Crystal record: Hf2WMoN4 (P3m1)

Hf2WMoN4 was modelled from Nb2WMoN4 (P3m1; itself made from MoN by substitution) by replacing Nb by Hf.

Structure relaxed by PBEsol in the program GPAW. Relaxed separately: the machine-learned potential MACE-MPA-0.

Computing times, on virtual CPUs of a shared server
Method | k-points | One run
PBEsol (GPAW) | 15×15×3 | 2.4 min on 6 CPUs
r2SCAN+rVV10 (VASP) | 15×15×3 | not given
MACE-MPA-0 | n/a | under 1 s on 1 CPU
One run is the wall time to compute the 8-atom cell from scratch, at fixed geometry with those k-points, plus any analysis of its bands, orbitals and charges, which differs between methods.

The density of states is a broadened average over interpolated bands, and can be 20% or more from the value at the Fermi level itself.

Trigonal, P3m1 (No. 156), with a = 2.933 Å, c = 11.555 Å
N 1b (1/3, 2/3, 0.6284), 1c (2/3, 1/3, 0.3867), 1c (2/3, 1/3, 0.1244), 1b (1/3, 2/3, 0.8612)
Hf 1a (0, 0, 0.2524), 1a (0, 0, 0.9968)
Mo 1a (0, 0, 0.7461)
W 1a (0, 0, 0.5040)

At 0 K, MACE-MPA-0 finds it unstable, with imaginary vibration in a supercell of 32 atoms (down to 81i cm⁻¹).

Property | PBEsol | MACE-MPA-0
Formation energy (eV/atom) | −0.946 | −0.818
Volume per atom (Å³) | 10.76 | 11.01
Bulk modulus (GPa) | n/a | 325
Density of states at E_F (states/eV per atom) | 0.44 | n/a

It has no band gap in PBEsol.